Monoclinic La2Pd4Pt2In from first principles

This crystal was derived from La2Pt6Ga (C2/m) by replacing 66.7% of the Pt by Pd in an ordered pattern, then replacing Ga by In.

Method
The geometry is from r2SCAN (VASP, 450 eV cutoff) under symmetry constraints. Single-point runs followed with the hybrid HSE06 (VASP). Values from PBEsol (VASP) and the machine-learned potential PET-OMat-S follow a separate relaxation.

Computing times, on virtual CPUs of a shared Intel Xeon server
Method | k-points | One run
r2SCAN (VASP) | 6×6×5 | not given
r2SCAN (GPAW) | 6×6×5 | 27 min on 8 CPUs
PBEsol (VASP) | 6×6×5 | not given
r2SCAN+rVV10 (VASP) | 6×6×5 | not given
HSE06 (VASP) | 6×6×6 | not given
PET-OMat-S | n/a | under 1 s on 1 CPU
One run is the wall time to compute the 9-atom cell from scratch, at fixed geometry with those k-points, plus any analysis of its bands, orbitals and charges, which differs between methods. HSE06 (VASP) takes its exact exchange from every second k-point along each axis.

HSE06 tends to make a metal's bands too wide and its moments too large, so a GGA is often nearer to measurement. The density of states is a broadened average over interpolated bands, and can be 20% or more from the value at the Fermi level itself.

Structure
The crystal is monoclinic (C2/m). Its primitive cell in fractional coordinates:
a, b, c = 5.752, 5.752, 6.49 Å; α, β, γ = 102.4°, 102.4°, 60.11°
In 0 0 0
La 0.357 0.357 0.1747
La 0.643 0.643 0.8253
Pt 0.1272 0.1272 0.687
Pt 0.8728 0.8728 0.313
Pd 0.8731 0.3939 0.3285
Pd 0.1269 0.6061 0.6715
Pd 0.6061 0.1269 0.6715
Pd 0.3939 0.8731 0.3285

Stability
At 0 K, PET-OMat-S finds no imaginary vibration in a supercell of 72 atoms.

Properties
Method | Formation energy (eV/atom) | Volume per atom (Å³) | Bulk modulus (GPa) | Density of states at E_F (states/eV per atom)
r2SCAN | −0.857 | 20.04 | n/a | 0.40
HSE06 | n/a | n/a | n/a | 0.32
PBEsol | −0.762 | 19.42 | n/a | 0.41
PET-OMat-S | −0.796 | 20.41 | 110 | n/a

It has no band gap in r2SCAN. It has none in HSE06 either.